Relaxed structures: SnPtSe4

In SnPtSe4, one Sn atom in 4 was replaced by Zr or In. All runs used one cell of 24 atoms, in which the atoms and the lattice relaxed.

SnPtSe4 (P2/m), relaxed in optB88-vdW (CP2K):
{"group": "P2/m", "cell": {"a": 5.714, "b": 3.871, "c": 6.679, "beta": 91.13}, "sites": [["Pt", "1a", 0, 0, 0], ["Se", "2m", 0.2677, 0, 0.3151], ["Se", "2n", 0.2431, 0.5, 0.8582], ["Sn", "1f", 0, 0.5, 0.5]]}

Zr substituting for Sn in SnPtSe4 (P2/m), 1 in 4, relaxed in r2SCAN+D3(BJ) (VASP):
24
Lattice="-5.8102 0 -6.4123 5.9041 0 -6.4569 -5.8571 -7.5509 0.0223" pbc="T T T"
Pt -5.761 -7.548 -12.843
Se -1.288 -1.911 -11.977
Se -4.32 -7.487 -10.756
Se -4.32 -3.842 -10.756
Sn 0.095 -1.9 -9.697
Zr -5.87 -5.665 -9.307
Se -1.427 -3.787 -8.481
Se -1.571 -0.059 -8.509
Se -4.432 -1.886 -7.375
Se 1.426 -1.892 -7.397
Se -4.242 -5.665 -7.303
Pt -5.811 -7.538 -6.477
Pt -5.811 -3.791 -6.477
Pt 0.049 -3.781 -6.431
Se -7.191 -5.665 -5.503
Se -1.335 -1.867 -5.542
Se -1.284 -5.665 -5.402
Se -4.304 -7.547 -4.457
Se -4.304 -3.782 -4.457
Sn 0.048 -1.879 -3.262
Sn -5.822 -5.665 -3.213
Se -1.618 -3.719 -2.075
Se -7.331 -7.542 -2.024
Se -4.471 -5.665 -0.9

Zr substituting for Sn in SnPtSe4 (P2/m), 1 in 4, relaxed in rev-vdW-DF2 (VASP):
24
Lattice="-5.6237 0 -6.4767 5.7091 0 -6.5168 -5.6664 -7.6355 0.02" pbc="T T T"
Pt -5.585 -7.63 -12.96
Se -1.309 -1.939 -12.109
Se -4.136 -7.541 -10.85
Se -4.136 -3.915 -10.85
Sn 0.097 -1.924 -9.802
Zr -5.686 -5.728 -9.341
Se -1.451 -3.829 -8.553
Se -1.6 -0.051 -8.607
Se 1.422 -1.918 -7.459
Se -4.015 -5.728 -7.38
Se -4.245 -1.903 -7.439
Pt -5.624 -7.616 -6.563
Pt -5.624 -3.84 -6.563
Pt 0.039 -3.827 -6.483
Se -7.008 -5.728 -5.577
Se -1.351 -1.882 -5.613
Se -1.271 -5.728 -5.406
Se -4.093 -7.631 -4.527
Se -4.093 -3.826 -4.527
Sn -5.634 -5.728 -3.252
Sn 0.055 -1.897 -3.305
Se -1.643 -3.769 -2.111
Se -7.16 -7.627 -2.036
Se -4.28 -5.728 -0.897

Zr substituting for Sn in SnPtSe4 (P2/m), 1 in 4, relaxed in optB88-vdW (CP2K):
24
Lattice="-5.7915 0 -6.5397 5.9083 0 -6.6063 -5.8499 -7.7057 0.0333" pbc="T T T"
Pt -5.737 -7.7 -13.102
Se -1.291 -1.955 -12.247
Se -4.277 -7.61 -10.97
Se -4.277 -3.952 -10.97
Sn 0.131 -1.935 -9.914
Zr -5.858 -5.781 -9.472
Se -1.44 -3.858 -8.651
Se -1.584 -0.038 -8.701
Se -4.192 -5.781 -7.469
Se -4.39 -1.92 -7.506
Se 1.46 -1.936 -7.539
Pt -5.791 -7.689 -6.616
Pt -5.791 -3.873 -6.616
Pt 0.055 -3.862 -6.562
Se -1.35 -1.901 -5.674
Se -7.194 -5.781 -5.63
Se -1.292 -5.781 -5.493
Se -4.255 -7.699 -4.561
Se -4.255 -3.863 -4.561
Sn -5.818 -5.781 -3.272
Sn 0.073 -1.921 -3.341
Se -1.643 -3.818 -2.128
Se -7.348 -7.704 -2.045
Se -4.446 -5.781 -0.893

In substituting for Sn in SnPtSe4 (P2/m), 1 in 4, relaxed in r2SCAN+D3(BJ) (VASP):
{"group": "C2/m", "cell": {"a": 10.979, "b": 15.255, "c": 8.539, "beta": 129.61}, "sites": [["In", "2d", 0, 0.5, 0.5], ["Pt", "8j", 0.248, 0.1253, 0.9978], ["Se", "4i", 0.0529, 0, 0.8535], ["Se", "4i", 0.0579, 0.5, 0.8583], ["Se", "8j", 0.0543, 0.251, 0.8549], ["Se", "8j", 0.2267, 0.1249, 0.6847], ["Se", "8j", 0.2308, 0.3736, 0.6898], ["Sn", "2c", 0, 0, 0.5], ["Sn", "4h", 0, 0.2521, 0.5]]}

In substituting for Sn in SnPtSe4 (P2/m), 1 in 4, relaxed in rev-vdW-DF2 (VASP):
{"group": "C2/m", "cell": {"a": 10.644, "b": 15.445, "c": 8.507, "beta": 128.34}, "sites": [["In", "2c", 0, 0, 0.5], ["Pt", "8j", 0.2481, 0.3747, 0.9983], ["Se", "4i", 0.0486, 0.5, 0.8547], ["Se", "4i", 0.0534, 0, 0.8576], ["Se", "8j", 0.0504, 0.2491, 0.8564], ["Se", "8j", 0.2337, 0.3752, 0.6877], ["Se", "8j", 0.2369, 0.1261, 0.691], ["Sn", "2d", 0, 0.5, 0.5], ["Sn", "4h", 0, 0.2482, 0.5]]}

In substituting for Sn in SnPtSe4 (P2/m), 1 in 4, relaxed in optB88-vdW (CP2K):
{"group": "C2/m", "cell": {"a": 11.005, "b": 15.582, "c": 8.665, "beta": 128.99}, "sites": [["In", "2c", 0, 0, 0.5], ["Pt", "8j", 0.2485, 0.3747, 0.9984], ["Se", "4i", 0.052, 0.5, 0.8554], ["Se", "4i", 0.0557, 0, 0.8581], ["Se", "8j", 0.0532, 0.2492, 0.8567], ["Se", "8j", 0.2303, 0.375, 0.6874], ["Se", "8j", 0.2335, 0.1257, 0.691], ["Sn", "2d", 0, 0.5, 0.5], ["Sn", "4h", 0, 0.2477, 0.5]]}
